Magnetic moments of LiFeNO4 (P212121)

The starting structure is that of LiNiPO4 (P212121), with Ni replaced by Fe, and P replaced by N.

Method
VASP relaxed the atoms and the lattice in PBE+U, with PBE PAW potentials (Li_sv, N, O, Fe_pv), a 520 eV cutoff, Gaussian smearing of 0.05 eV, U = 5.3 eV on Fe d and 5×4×2 k-points along the computed cell's own vectors. r2SCAN was run once at that geometry, with no U, from the same starting spins. The spins are collinear and spin–orbit coupling is left out, so no moment has an orbital part. An atom's moment is the part within a sphere round it, so the atoms' moments needn't add up to the cell's. In a test, such moments on V to Ni lay typically 0.2 to 0.4 μB from measured ordered moments. In a test, a search of spin orders like the one below ended with antiparallel spins for three in four known antiferromagnets, and with parallel ones for seven in eight ferromagnets.

Computing times, on virtual CPUs of a shared server
Method | k-points | Work | Runs | Total CPU time
PBE+U (VASP) | 5×4×2 | 1 cell of 28 atoms, relaxed | 8 | 4 h
r2SCAN (VASP) | 5×4×2 | 1 cell of 28 atoms, fixed geometry | 1 | 53 min
A total includes any relaxation, mostly from another method's geometry, and further runs for band edges, spin states, other properties or references, whose cells and meshes can differ.

The PBE+U formation energy is against the pure elements, each relaxed by the same method but with no U on Fe. It includes the fitted corrections of Wang et al. (2021) that the Materials Project uses: −0.687 eV for each O and −2.256 eV for each Fe. In a test on known compounds, such values lay typically 0.05 eV per atom from measured enthalpies, and over 0.18 in one case of ten. It doesn't show whether the crystal is stable against other compounds.

Structure
The crystal is orthorhombic (P212121). Its 28-atom cell in fractional coordinates:
a, b, c = 4.559, 5.938, 9.995 Å; α, β, γ = 90°, 90°, 90°
Li 0.5074 0.2542 0.2483
Li 0.4926 0.7542 0.2517
Li 0.9926 0.7458 0.7483
Li 0.0074 0.2458 0.7517
N 0.107 0.4992 0.1534
N 0.893 0.9992 0.3466
N 0.393 0.5008 0.6534
N 0.607 0.0008 0.8466
O 0.2437 0.3092 0.086
O 0.7563 0.8092 0.414
O 0.2563 0.6908 0.586
O 0.7437 0.1908 0.914
O 0.2426 0.6899 0.086
O 0.7574 0.1899 0.414
O 0.2574 0.3101 0.586
O 0.7426 0.8101 0.914
O 0.8196 0.4987 0.148
O 0.1804 0.9987 0.352
O 0.6804 0.5013 0.648
O 0.3196 0.0013 0.852
O 0.7788 0.9994 0.2168
O 0.2212 0.4994 0.2832
O 0.7212 0.0006 0.7168
O 0.2788 0.5006 0.7832
Fe 0.9605 0.4996 0.4561
Fe 0.5395 0.5004 0.9561
Fe 0.0395 0.9996 0.0439
Fe 0.4605 0.0004 0.5439

Spin moments in μB, in the same order of atoms:
PBE+U: 0.00 0.00 0.00 0.00 0.00 0.00 0.00 0.00 0.00 0.00 0.00 0.00 0.00 0.00 0.00 0.00 0.02 −0.02 0.02 −0.02 −0.02 0.02 −0.02 0.02 3.73 3.73 −3.73 −3.73
r2SCAN: 0.00 0.00 0.00 0.00 0.00 0.00 0.00 0.00 −0.01 0.01 −0.01 0.01 −0.01 0.01 −0.01 0.01 0.03 −0.03 0.03 −0.03 −0.04 0.04 −0.04 0.04 3.62 3.62 −3.62 −3.62

Results
Net spin moment of the 28-atom cell: PBE+U gives 0.00 μB, r2SCAN gives 0.00 μB
Formation energy: PBE+U gives −1.223 eV/atom
Volume: PBE+U gives 9.66 Å³ per atom

In PBE+U the state given has antiparallel spins that cancel, and a gap at the computed k-points. Its spins started with sizes of 5 μB on Fe. The crystal was first relaxed from a start with parallel spins, and two other patterns of signs were then tried at that geometry. The lower lay 10 meV per atom of Fe below the first state, so it was relaxed in its turn and is the one given. The first had parallel spins, with a net moment of 16.00 μB for this cell. So small a difference leaves the true order open. The relaxation kept the symmetry of the atoms and their starting spins. Any distortions of under 0.02 Å were then averaged out.